Relaxed structures: CdMgGa4O8

Biaxial strain was applied to CdMgGa4O8 in the (001) plane. Positive strain is tensile. The atoms and the rest of the lattice relaxed, so that the only stress is the imposed one.

CdMgGa4O8 (F-43m), -2% biaxial strain in the (001) plane, relaxed in PBEsol (VASP):
{"group": "I-4m2", "cell": {"a": 5.898, "c": 8.739}, "sites": [["Cd", "2a", 0, 0, 0], ["Ga", "8i", 0, 0.2488, 0.6247], ["Mg", "2c", 0, 0.5, 0.25], ["O", "8i", 0, 0.2304, 0.3899], ["O", "8i", 0, 0.2812, 0.8536]]}

CdMgGa4O8 (F-43m), -1% biaxial strain in the (001) plane, relaxed in PBEsol (VASP):
{"group": "I-4m2", "cell": {"a": 5.958, "c": 8.625}, "sites": [["Cd", "2a", 0, 0, 0], ["Ga", "8i", 0, 0.2489, 0.6246], ["Mg", "2c", 0, 0.5, 0.25], ["O", "8i", 0, 0.2284, 0.3884], ["O", "8i", 0, 0.2834, 0.8554]]}

CdMgGa4O8 (F-43m), +1% biaxial strain in the (001) plane, relaxed in PBEsol (VASP):
{"group": "I-4m2", "cell": {"a": 6.078, "c": 8.397}, "sites": [["Cd", "2a", 0, 0, 0], ["Ga", "8i", 0, 0.2491, 0.3756], ["Mg", "2d", 0, 0.5, 0.75], ["O", "8i", 0, 0.2245, 0.6148], ["O", "8i", 0, 0.2874, 0.1408]]}

CdMgGa4O8 (F-43m), +2% biaxial strain in the (001) plane, relaxed in PBEsol (VASP):
{"group": "I-4m2", "cell": {"a": 6.138, "c": 8.283}, "sites": [["Cd", "2a", 0, 0, 0], ["Ga", "8i", 0, 0.2493, 0.6244], ["Mg", "2c", 0, 0.5, 0.25], ["O", "8i", 0, 0.2227, 0.3835], ["O", "8i", 0, 0.2892, 0.8612]]}

CdMgGa4O8 (F-43m), +2% biaxial strain in the (001) plane, other dimensions held, relaxed in PBEsol (VASP):
{"group": "I-4m2", "cell": {"a": 6.138, "c": 8.511}, "sites": [["Cd", "2a", 0, 0, 0], ["Ga", "8i", 0, 0.2493, 0.6245], ["Mg", "2c", 0, 0.5, 0.25], ["O", "8i", 0, 0.224, 0.3863], ["O", "8i", 0, 0.2873, 0.8584]]}
